Crystal record: WMoO4 (P-3m1)

This crystal was built from WMoS4 (P-3m1; itself made from WS2 by substitution) by replacing S by O.

VASP relaxed the cell in rev-vdW-DF2, with PBE PAW potentials (O, Mo_sv, W_sv), a 520 eV cutoff, Gaussian smearing of 0.02 eV. That geometry also served for the hybrid HSE06@PBE (GPAW) and r2SCAN (GPAW).

Computing times, on virtual CPUs of a shared server
Method | k-points | One run
rev-vdW-DF2 (VASP) | 11×11×1 | not given
r2SCAN (GPAW) | 11×11×1 | 4.9 min on 6 CPUs
HSE06@PBE (GPAW) | 6×6×1 | 3 min on 4 CPUs
One run is the wall time to compute the 12-atom cell from scratch, at fixed geometry with those k-points, plus any analysis of its bands, orbitals and charges, which differs between methods.

Spin-orbit coupling is left out of the properties listed below, though the crystal holds W.

Trigonal, P-3m1 (No. 164), with a = 2.825 Å, c = 20.018 Å
O 2d (2/3, 1/3, 0.0635), 2d (2/3, 1/3, 0.1875), 2d (1/3, 2/3, 0.4366), 2d (1/3, 2/3, 0.3144)
Mo 2d (2/3, 1/3, 0.3755)
W 2d (1/3, 2/3, 0.1255)

Mo has 6 O at 2.04 Å; W has 6 O at 2.05 Å.

Property | Method and value
Band gap (eV) | rev-vdW-DF2 gives 0.39, HSE06@PBE gives 1.17, r2SCAN gives 0.48
Formation energy (eV/atom) | rev-vdW-DF2 gives −2.074
Volume per atom (Å³) | rev-vdW-DF2 gives 11.53
Harmonic-mean electron mass (m_e) | rev-vdW-DF2 gives 0.650
Harmonic-mean hole mass (m_e) | rev-vdW-DF2 gives 0.52

In rev-vdW-DF2 the gap is indirect; the valence edge is mainly W d and O p; the conduction edge is mainly Mo d.